Trigonal KLiTaNbO6 from first principles

KLiTaNbO6 was derived from NaLiNb2O6 (R3; itself made from LiNbO3 by substitution) by replacing 50% of the Nb by Ta in an ordered pattern, then replacing Na by K.

Method
Structure relaxed by PBE in the program VASP. Also run on that structure: the hybrid HSE06@PBE (GPAW) and r2SCAN (VASP). Relaxed separately: the machine-learned potential MACE-MPA-0.

Computing times, on virtual CPUs of a shared server
Method | k-points | One run
PBE (VASP) | 5×5×5 | not given
r2SCAN (VASP) | 5×5×5 | not given
HSE06@PBE (GPAW) | 3×3×3 | 3.2 min on 2 CPUs
MACE-MPA-0 | n/a | under 1 s on 1 CPU
One run is the wall time to compute the 10-atom cell from scratch, at fixed geometry with those k-points, plus any analysis of its bands, orbitals and charges, which differs between methods.

The relaxed crystal lies within 0.1 Å of the higher symmetry R3m. In a test of crystals so near a higher symmetry, about one in twenty had stopped over 1 meV per atom short of its minimum.

Structure
{"space_group": "R3 (No. 146, hexagonal axes)", "abc_angstrom": [5.639, 5.639, 14.163], "angles": [90, 90, 120], "sites": [["Li", "3a", 0, 0, 0.3062], ["O", "9b", 0.1693, 0.3431, 0.063], ["O", "9b", 0.5049, 0.0005, 0.2349], ["K", "3a", 0, 0, 0.7452], ["Ta", "3a", 0, 0, 0.9967], ["Nb", "3a", 0, 0, 0.5018]]}

Stability
At 0 K, MACE-MPA-0 finds a vibration that is very soft or unstable.

Properties
Band gap (eV): PBE gives 2.66, HSE06@PBE gives 4.46, r2SCAN gives 3.06
Formation energy (eV/atom): PBE gives −2.600, MACE-MPA-0 gives −2.690
Volume per atom (Å³): PBE gives 13.00, MACE-MPA-0 gives 13.19
Harmonic-mean electron mass (m_e): PBE gives 0.878
Harmonic-mean hole mass (m_e): PBE gives 1.60

In PBE the gap is direct; the valence edge is mainly O p; the conduction edge is mainly Nb d and Ta d.